Relaxed structures: YFe2GeP

In YFe2GeP, one P atom in 5 was replaced by S or As. All runs used one cell of 25 atoms, in which the atoms and the lattice relaxed.

YFe2GeP (I4mm), relaxed in PBEsol:
{"group": "I4mm", "cell": {"a": 3.871, "c": 9.606}, "sites": [["Fe", "4b", 0, 0.5, 0.2603], ["Ge", "2a", 0, 0, 0.6289], ["P", "2a", 0, 0, 0.3631], ["Y", "2a", 0, 0, 0.9989]]}

YFe2GeP (I4mm), relaxed in r2SCAN+SOC:
{"group": "I4mm", "cell": {"a": 3.899, "c": 9.662}, "sites": [["Fe", "4b", 0, 0.5, 0.2602], ["Ge", "2a", 0, 0, 0.6312], ["P", "2a", 0, 0, 0.3613], ["Y", "2a", 0, 0, 0.9986]]}

YFe2GeP (I4mm), relaxed in HSEsol:
{"group": "I4mm", "cell": {"a": 3.876, "c": 9.398}, "sites": [["Fe", "4b", 0, 0.5, 0.2606], ["Ge", "2a", 0, 0, 0.6335], ["P", "2a", 0, 0, 0.3585], ["Y", "2a", 0, 0, 0.9983]]}

YFe2GeP (I4mm), relaxed in HSE06:
{"group": "I4mm", "cell": {"a": 3.908, "c": 9.476}, "sites": [["Fe", "4b", 0, 0.5, 0.2607], ["Ge", "2a", 0, 0, 0.6339], ["P", "2a", 0, 0, 0.3581], ["Y", "2a", 0, 0, 0.9982]]}

S substituting for P in YFe2GeP (I4mm), 1 in 5, relaxed in r2SCAN:
{"group": "I4", "cell": {"a": 8.695, "c": 9.701}, "sites": [["Fe", "4b", 0, 0.5, 0.2599], ["Fe", "8c", 0.0992, 0.802, 0.2603], ["Fe", "8c", 0.101, 0.7985, 0.7605], ["Ge", "2a", 0, 0, 0.6386], ["Ge", "8c", 0.0994, 0.3001, 0.1297], ["P", "8c", 0.1005, 0.3008, 0.8618], ["S", "2a", 0, 0, 0.3584], ["Y", "2a", 0, 0, 0.9952], ["Y", "8c", 0.0998, 0.2999, 0.499]]}

S substituting for P in YFe2GeP (I4mm), 1 in 5, relaxed in PBEsol:
{"group": "I4", "cell": {"a": 8.637, "c": 9.635}, "sites": [["Fe", "4b", 0, 0.5, 0.26], ["Fe", "8c", 0.099, 0.8023, 0.261], ["Fe", "8c", 0.101, 0.7986, 0.7602], ["Ge", "2a", 0, 0, 0.635], ["Ge", "8c", 0.0993, 0.2998, 0.1277], ["P", "8c", 0.1003, 0.3005, 0.8634], ["S", "2a", 0, 0, 0.3601], ["Y", "2a", 0, 0, 0.9958], ["Y", "8c", 0.0999, 0.2999, 0.4994]]}

S substituting for P in YFe2GeP (I4mm), 1 in 5, relaxed in HSEsol:
{"group": "I4", "cell": {"a": 8.641, "c": 9.427}, "sites": [["Fe", "4b", 0, 0.5, 0.2603], ["Fe", "8c", 0.0989, 0.8024, 0.2616], ["Fe", "8c", 0.1007, 0.7993, 0.7601], ["Ge", "2a", 0, 0, 0.6379], ["Ge", "8c", 0.0995, 0.3, 0.132], ["P", "8c", 0.1003, 0.3004, 0.8592], ["S", "2a", 0, 0, 0.3578], ["Y", "2a", 0, 0, 0.9955], ["Y", "8c", 0.1002, 0.3003, 0.4985]]}

S substituting for P in YFe2GeP (I4mm), 1 in 5, relaxed in HSE06:
{"group": "I4", "cell": {"a": 8.714, "c": 9.509}, "sites": [["Fe", "4b", 0, 0.5, 0.2604], ["Fe", "8c", 0.0989, 0.8023, 0.2615], ["Fe", "8c", 0.1006, 0.7993, 0.7603], ["Ge", "2a", 0, 0, 0.6386], ["Ge", "8c", 0.0995, 0.3001, 0.1324], ["P", "8c", 0.1004, 0.3004, 0.8588], ["S", "2a", 0, 0, 0.3573], ["Y", "2a", 0, 0, 0.9953], ["Y", "8c", 0.1002, 0.3005, 0.4985]]}

As substituting for P in YFe2GeP (I4mm), 1 in 5, relaxed in r2SCAN:
{"group": "I4", "cell": {"a": 8.758, "c": 9.696}, "sites": [["As", "2a", 0, 0, 0.3679], ["Fe", "4b", 0, 0.5, 0.2598], ["Fe", "8c", 0.1005, 0.7999, 0.7612], ["Fe", "8c", 0.1024, 0.7949, 0.2563], ["Ge", "2a", 0, 0, 0.6372], ["Ge", "8c", 0.1007, 0.3008, 0.1309], ["P", "8c", 0.0991, 0.3003, 0.8609], ["Y", "2a", 0, 0, 0.9991], ["Y", "8c", 0.1003, 0.3022, 0.4992]]}

As substituting for P in YFe2GeP (I4mm), 1 in 5, relaxed in PBEsol:
{"group": "I4", "cell": {"a": 8.696, "c": 9.643}, "sites": [["As", "2a", 0, 0, 0.369], ["Fe", "4b", 0, 0.5, 0.2598], ["Fe", "8c", 0.1006, 0.7996, 0.7615], ["Fe", "8c", 0.1023, 0.795, 0.2562], ["Ge", "2a", 0, 0, 0.6358], ["Ge", "8c", 0.1007, 0.3009, 0.1285], ["P", "8c", 0.0991, 0.3004, 0.8629], ["Y", "2a", 0, 0, 0.9993], ["Y", "8c", 0.1002, 0.302, 0.4994]]}

As substituting for P in YFe2GeP (I4mm), 1 in 5, relaxed in r2SCAN+SOC:
{"group": "I4", "cell": {"a": 8.759, "c": 9.693}, "sites": [["As", "2a", 0, 0, 0.368], ["Fe", "4b", 0, 0.5, 0.2597], ["Fe", "8c", 0.1005, 0.7998, 0.7612], ["Fe", "8c", 0.1024, 0.795, 0.2562], ["Ge", "2a", 0, 0, 0.6373], ["Ge", "8c", 0.1007, 0.3008, 0.1308], ["P", "8c", 0.0991, 0.3003, 0.8609], ["Y", "2a", 0, 0, 0.9991], ["Y", "8c", 0.1003, 0.3022, 0.4992]]}

As substituting for P in YFe2GeP (I4mm), 1 in 5, relaxed in HSEsol:
{"group": "I4", "cell": {"a": 8.709, "c": 9.428}, "sites": [["As", "2a", 0, 0, 0.3661], ["Fe", "4b", 0, 0.5, 0.2601], ["Fe", "8c", 0.1004, 0.7998, 0.7615], ["Fe", "8c", 0.1022, 0.7955, 0.2569], ["Ge", "2a", 0, 0, 0.6395], ["Ge", "8c", 0.1006, 0.3006, 0.1332], ["P", "8c", 0.0993, 0.3003, 0.8579], ["Y", "2a", 0, 0, 0.9985], ["Y", "8c", 0.1003, 0.3022, 0.4989]]}

As substituting for P in YFe2GeP (I4mm), 1 in 5, relaxed in HSE06:
{"group": "I4", "cell": {"a": 8.782, "c": 9.506}, "sites": [["As", "2a", 0, 0, 0.3659], ["Fe", "4b", 0, 0.5, 0.2601], ["Fe", "8c", 0.1004, 0.7999, 0.7615], ["Fe", "8c", 0.1022, 0.7954, 0.2569], ["Ge", "2a", 0, 0, 0.6397], ["Ge", "8c", 0.1006, 0.3006, 0.1336], ["P", "8c", 0.0992, 0.3003, 0.8574], ["Y", "2a", 0, 0, 0.9985], ["Y", "8c", 0.1003, 0.3023, 0.4988]]}
